Computed properties of HfVS4 (C2/m)

The starting structure is that of HfS2 (P-3m1), with 1/2 of the Hf replaced by V in one ordered arrangement.

Structure relaxed by PBE+D3(BJ) in a DFT program. Also run on that structure: r2SCAN.

Computing times, on virtual CPUs of a shared Intel Xeon (Granite Rapids) server
Method | k-points | One run
PBE+D3(BJ) | 11×7×11 | 80 s on 6 CPUs
r2SCAN | 11×7×11 | 5.4 min on 2 CPUs
One run is the wall time to compute the 6-atom cell from scratch, at fixed geometry with those k-points, plus any analysis of its bands, orbitals and charges, which differs between methods.

The density of states is a broadened average over interpolated bands, and can be 20% or more from the value at the Fermi level itself. The formation energy's elemental references include the S8 molecule. Bulk HfVS4 was computed with parallel spins. At its relaxed geometry under PBE+D3(BJ), the lower of two antiparallel starts ends within 15 meV per magnetic atom, so the true order is left open.

The crystal is monoclinic (C2/m). Its primitive cell in extended XYZ format, in Å:
6
Lattice="0 3.4129 0 -2.7099 0 5.2703 6.3459 -1.7065 -0.0052" pbc="T T T"
S -0.532 0 4.269
S 2.778 0 3.82
S 0.858 1.706 1.445
S 4.168 1.706 0.996
V 0 0 0
Hf -1.355 1.706 2.635

Method | Formation energy (eV/atom) | Spin moment per atom (μB) | Volume per atom (Å³) | Density of states at E_F (states/eV per atom)
PBE+D3(BJ) | −1.259 | 0.17 | 19.02 | 0.47
r2SCAN | n/a | 0.17 | n/a | 0.33

It has no band gap in PBE+D3(BJ), and the states at the Fermi level are mainly V d and S p.